Relaxed structures: TaV2

The amount of Hf in strained TaV2 was varied, by putting it in place of one V atom in cells of 24 and 6 atoms. In each cell the atoms and the lattice normal to the strained plane relaxed.

TaV2 (I41/amd), under -1.5% of biaxial strain in the (001) plane, relaxed in PBEsol (GPAW):
{"group": "I4_1/amd", "origin": 2, "cell": {"a": 4.908, "c": 7.217}, "sites": [["Ta", "4b", 0, 0.25, 0.375], ["V", "8c", 0, 0, 0]]}

Hf substituting for V in TaV2 (I41/amd), under -1.5% of biaxial strain in the (001) plane, 6.25% Hf, relaxed in PBEsol (GPAW):
{"group": "C2/m", "cell": {"a": 9.817, "b": 9.816, "c": 8.769, "beta": 123.35}, "sites": [["Hf", "2a", 0, 0, 0], ["Ta", "4i", 0.0631, 0.5, 0.3758], ["Ta", "4i", 0.0634, 0, 0.3793], ["Ta", "8j", 0.0634, 0.2529, 0.8728], ["V", "2b", 0, 0.5, 0], ["V", "4f", 0.25, 0.25, 0.5], ["V", "4h", 0, 0.2496, 0.5], ["V", "4i", 0.2366, 0.5, 0.995], ["V", "8j", 0.2419, 0.3724, 0.7414], ["V", "8j", 0.2495, 0.1239, 0.748]]}

Hf substituting for V in TaV2 (I41/amd), under -1.5% of biaxial strain in the (001) plane, 25% Hf, relaxed in PBEsol (GPAW):
6
Lattice="0 4.9082 0 -4.9081 0 -0.119 -2.3651 -2.4541 3.77" pbc="T T T"
V -3.659 2.454 0.868
Hf -1.205 2.454 0.928
Ta -2.438 0 1.859
V -4.841 -1.227 2.753
V -4.841 1.227 2.753
Ta -7.245 2.454 3.648
